Relaxed structures: PdAu2In

A uniaxial stress strained PdAu2In along [11-20]. Positive strain is tensile. The atoms and the rest of the lattice relaxed, so that the only stress is the imposed one.

PdAu2In (P3m1), relaxed in r2SCAN (VASP):
{"group": "P3m1", "cell": {"a": 3.106, "c": 8.71}, "sites": [["Au", "1b", "1/3", "2/3", 0.9942], ["Au", "1c", "2/3", "1/3", 0.25], ["In", "1b", "1/3", "2/3", 0.5096], ["Pd", "1a", 0, 0, 0.7462]]}

PdAu2In (P3m1), relaxed in PBEsol (VASP):
{"group": "P3m1", "cell": {"a": 3.04, "c": 8.759}, "sites": [["Au", "1b", "1/3", "2/3", 0.994], ["Au", "1c", "2/3", "1/3", 0.2489], ["In", "1b", "1/3", "2/3", 0.5099], ["Pd", "1a", 0, 0, 0.7473]]}

PdAu2In (P3m1), relaxed in WC (GPAW):
{"group": "P3m1", "cell": {"a": 3.057, "c": 8.78}, "sites": [["Au", "1b", "1/3", "2/3", 0.9933], ["Au", "1c", "2/3", "1/3", 0.2505], ["In", "1b", "1/3", "2/3", 0.5103], ["Pd", "1a", 0, 0, 0.7459]]}

PdAu2In (P3m1), -0.75% uniaxial strain along [11-20], relaxed in r2SCAN (VASP):
{"group": "Cm", "cell": {"a": 5.432, "b": 3.082, "c": 8.698, "beta": 90.11}, "sites": [["Au", "2a", 0.1689, 0.5, 0.75], ["Au", "2a", 0.4997, 0.5, 0.0057], ["In", "2a", 0.0011, 0, 0.4904], ["Pd", "2a", 0.3303, 0, 0.2539]]}

PdAu2In (P3m1), -0.75% uniaxial strain along [11-20], relaxed in PBEsol (VASP):
{"group": "Cm", "cell": {"a": 5.304, "b": 3.017, "c": 8.761, "beta": 90.13}, "sites": [["Au", "2a", 0.1687, 0.5, 0.7511], ["Au", "2a", 0.4998, 0.5, 0.006], ["In", "2a", 0.0008, 0, 0.4901], ["Pd", "2a", 0.3306, 0, 0.2528]]}

PdAu2In (P3m1), -0.75% uniaxial strain along [11-20], relaxed in WC (GPAW):
{"group": "Cm", "cell": {"a": 5.335, "b": 3.034, "c": 8.779, "beta": 90.12}, "sites": [["Au", "2a", 0.1689, 0.5, 0.7495], ["Au", "2a", 0.4999, 0.5, 0.0067], ["In", "2a", 0.0007, 0, 0.4897], ["Pd", "2a", 0.3305, 0, 0.2542]]}

PdAu2In (P3m1), -1.5% uniaxial strain along [11-20], relaxed in r2SCAN (VASP):
{"group": "Cm", "cell": {"a": 5.478, "b": 3.059, "c": 8.694, "beta": 90.19}, "sites": [["Au", "2a", 0.1711, 0.5, 0.75], ["Au", "2a", 0.4995, 0.5, 0.0058], ["In", "2a", 0.0017, 0, 0.4903], ["Pd", "2a", 0.3276, 0, 0.254]]}

PdAu2In (P3m1), -1.5% uniaxial strain along [11-20], relaxed in PBEsol (VASP):
{"group": "Cm", "cell": {"a": 5.341, "b": 2.994, "c": 8.765, "beta": 90.27}, "sites": [["Au", "2a", 0.1706, 0.5, 0.7511], ["Au", "2a", 0.4996, 0.5, 0.0061], ["In", "2a", 0.0017, 0, 0.49], ["Pd", "2a", 0.3281, 0, 0.2528]]}

PdAu2In (P3m1), -1.5% uniaxial strain along [11-20], relaxed in WC (GPAW):
{"group": "Cm", "cell": {"a": 5.373, "b": 3.011, "c": 8.782, "beta": 90.25}, "sites": [["Au", "2a", 0.1708, 0.5, 0.7494], ["Au", "2a", 0.4996, 0.5, 0.0067], ["In", "2a", 0.0016, 0, 0.4896], ["Pd", "2a", 0.328, 0, 0.2542]]}

PdAu2In (P3m1), -2.25% uniaxial strain along [11-20], relaxed in r2SCAN (VASP):
{"group": "Cm", "cell": {"a": 5.507, "b": 3.036, "c": 8.706, "beta": 90.33}, "sites": [["Au", "2a", 0.1723, 0.5, 0.75], ["Au", "2a", 0.4994, 0.5, 0.0059], ["In", "2a", 0.0026, 0, 0.4902], ["Pd", "2a", 0.3257, 0, 0.254]]}

PdAu2In (P3m1), -2.25% uniaxial strain along [11-20], relaxed in PBEsol (VASP):
{"group": "Cm", "cell": {"a": 5.372, "b": 2.971, "c": 8.775, "beta": 90.37}, "sites": [["Au", "2a", 0.1722, 0.5, 0.7511], ["Au", "2a", 0.4993, 0.5, 0.0061], ["In", "2a", 0.0025, 0, 0.4899], ["Pd", "2a", 0.326, 0, 0.2528]]}

PdAu2In (P3m1), -2.25% uniaxial strain along [11-20], relaxed in WC (GPAW):
{"group": "Cm", "cell": {"a": 5.406, "b": 2.988, "c": 8.792, "beta": 90.36}, "sites": [["Au", "2a", 0.1726, 0.5, 0.7494], ["Au", "2a", 0.4994, 0.5, 0.0068], ["In", "2a", 0.0023, 0, 0.4895], ["Pd", "2a", 0.3257, 0, 0.2543]]}

PdAu2In (P3m1), -2.25% uniaxial strain along [11-20], other dimensions held, relaxed in r2SCAN (VASP):
{"group": "Cm", "cell": {"a": 5.379, "b": 3.036, "c": 8.709, "beta": 90.0}, "sites": [["Au", "2a", 0.1701, 0.5, 0.7498], ["Au", "2a", 0.4999, 0.5, 0.0058], ["In", "2a", 0.0009, 0, 0.4905], ["Pd", "2a", 0.3291, 0, 0.2539]]}

PdAu2In (P3m1), -2.25% uniaxial strain along [11-20], other dimensions held, relaxed in PBEsol (VASP):
{"group": "Cm", "cell": {"a": 5.265, "b": 2.971, "c": 8.76, "beta": 90.0}, "sites": [["Au", "2a", 0.1704, 0.5, 0.7507], ["Au", "2a", 0.4999, 0.5, 0.0061], ["In", "2a", 0.0007, 0, 0.4902], ["Pd", "2a", 0.3289, 0, 0.253]]}

PdAu2In (P3m1), -2.25% uniaxial strain along [11-20], other dimensions held, relaxed in WC (GPAW):
{"group": "Cm", "cell": {"a": 5.295, "b": 2.988, "c": 8.78, "beta": 90.0}, "sites": [["Au", "2a", 0.1703, 0.5, 0.7491], ["Au", "2a", 0.5, 0.5, 0.0067], ["In", "2a", 0.0007, 0, 0.4898], ["Pd", "2a", 0.329, 0, 0.2543]]}
